Crystal record: CdAl2SnO6 (P-6m2)

CdAl2SnO6 was modelled from CdIn2GeO6 (P-6m2; itself made from InGaO3 by substitution) by replacing Ge by Sn, then replacing In by Al.

Our DFT code relaxed the cell in r2SCAN, with our DFT code's soft PAW datasets, plane waves to 500 eV, Gaussian smearing of 0.1 eV. A copy was also relaxed with LDA (our DFT code) and the machine-learned potential MACE-MPA-0.

Computing times, on virtual CPUs of a shared Intel Xeon (Granite Rapids) server
Method | k-points | One run
r2SCAN (our DFT code) | 11×11×3 | 68 s on 1 CPU
r2SCAN (VASP) | 11×11×3 | not given
LDA (our DFT code) | 11×11×3 | 33 s on 1 CPU
r2SCAN (our DFT code, second run) | 11×11×3 | 37 s on 1 CPU
HSE06 (our DFT code) | 6×6×2 | 2.4 min on 2 CPUs
MACE-MPA-0 | n/a | under 1 s on 1 CPU
One run is the wall time to compute the 10-atom cell from scratch, at fixed geometry with those k-points, plus any analysis of its bands, orbitals and charges, which differs between methods.

A machine-learned potential finds that this structure, once disturbed, distorts and gains at least 408 meV per atom. The density of states is a broadened average over interpolated bands, and can be 20% or more from the value at the Fermi level itself.

The crystal is hexagonal, P-6m2 (No. 187), with a = 3.357 Å, c = 12.560 Å. Its sites are O 2h (1/3, 2/3, 0.2044), 2i (2/3, 1/3, 0.3400), 1a (0, 0, 0), 1b (0, 0, 1/2); Sn 1f (2/3, 1/3, 1/2); Cd 1c (1/3, 2/3, 0); Al 2g (0, 0, 0.2499).

Formation energy (eV/atom): r2SCAN gives −1.760, LDA gives −1.899, MACE-MPA-0 gives −1.739
Volume per atom (Å³): r2SCAN gives 12.25, LDA gives 11.81, MACE-MPA-0 gives 12.77
Density of states at E_F (states/eV per atom): r2SCAN gives 0.10, LDA gives 0.11
Highest phonon at Γ (cm⁻¹): LDA gives 755, MACE-MPA-0 gives 705

It has no band gap in r2SCAN.

At 0 K, LDA finds it unstable against strain.